Relaxed structures: Fe2CoNi

One point defect at a time was put into Fe2CoNi: Fe-on-Co antisite; Ni vacancy. The perfect cell has 36 atoms. Its lattice was held, and the atoms relaxed.

Fe2CoNi (P-6m2), spin-polarized, relaxed in r2SCAN (doubtful):
{"group": "P-6m2", "cell": {"a": 2.483, "c": 8.426}, "sites": [["Co", "1b", 0, 0, 0.5], ["Fe", "2h", "1/3", "2/3", 0.2454], ["Ni", "1a", 0, 0, 0]]}

A neutral Fe-on-Co antisite in Fe2CoNi (P-6m2), 36-atom cell, spin-polarized, relaxed in PBEsol (doubtful):
{"group": "P-6m2", "cell": {"a": 7.356, "c": 8.098}, "sites": [["Co", "1d", "1/3", "2/3", 0.5], ["Co", "1f", "2/3", "1/3", 0.5], ["Co", "6m", 0.0011, 0.3344, 0.5], ["Fe", "1b", 0, 0, 0.5], ["Fe", "6n", 0.1109, 0.5555, 0.2511], ["Fe", "6n", 0.1114, 0.2227, 0.2531], ["Fe", "6n", 0.4445, 0.2223, 0.2514], ["Ni", "1a", 0, 0, 0], ["Ni", "1c", "1/3", "2/3", 0], ["Ni", "1e", "2/3", "1/3", 0], ["Ni", "6l", 0.0004, 0.333, 0]]}

A neutral Fe-on-Co antisite in Fe2CoNi (P-6m2), 36-atom cell, spin-polarized, relaxed in r2SCAN (doubtful):
{"group": "P-6m2", "cell": {"a": 7.45, "c": 8.426}, "sites": [["Co", "1d", "1/3", "2/3", 0.5], ["Co", "1f", "2/3", "1/3", 0.5], ["Co", "6m", 0.0015, 0.3367, 0.5], ["Fe", "1b", 0, 0, 0.5], ["Fe", "6n", 0.1115, 0.5558, 0.2445], ["Fe", "6n", 0.1116, 0.2232, 0.2438], ["Fe", "6n", 0.4443, 0.2221, 0.2466], ["Ni", "1a", 0, 0, 0], ["Ni", "1c", "1/3", "2/3", 0], ["Ni", "1e", "2/3", "1/3", 0], ["Ni", "6l", 0.3336, 0.0007, 0]]}

A neutral Ni vacancy in Fe2CoNi (P-6m2), 36-atom cell, spin-polarized, relaxed in PBEsol:
{"group": "P-6m2", "cell": {"a": 7.356, "c": 8.098}, "sites": [["Co", "1b", 0, 0, 0.5], ["Co", "1d", "1/3", "2/3", 0.5], ["Co", "1f", "2/3", "1/3", 0.5], ["Co", "6m", 0.0008, 0.3329, 0.5], ["Fe", "6n", 0.1101, 0.2202, 0.2445], ["Fe", "6n", 0.1112, 0.5556, 0.2508], ["Fe", "6n", 0.4443, 0.2222, 0.2508], ["Ni", "1c", "1/3", "2/3", 0], ["Ni", "1e", "2/3", "1/3", 0], ["Ni", "6l", 0.3317, 0.0002, 0]]}

A neutral Ni vacancy in Fe2CoNi (P-6m2), 36-atom cell, spin-polarized, relaxed in r2SCAN:
{"group": "P-6m2", "cell": {"a": 7.45, "c": 8.426}, "sites": [["Co", "1b", 0, 0, 0.5], ["Co", "1d", "1/3", "2/3", 0.5], ["Co", "1f", "2/3", "1/3", 0.5], ["Co", "6m", 0.3314, 0.0007, 0.5], ["Fe", "6n", 0.1104, 0.5552, 0.2469], ["Fe", "6n", 0.1123, 0.2245, 0.2392], ["Fe", "6n", 0.4445, 0.2222, 0.2443], ["Ni", "1c", "1/3", "2/3", 0], ["Ni", "1e", "2/3", "1/3", 0], ["Ni", "6l", 0.0005, 0.3327, 0]]}
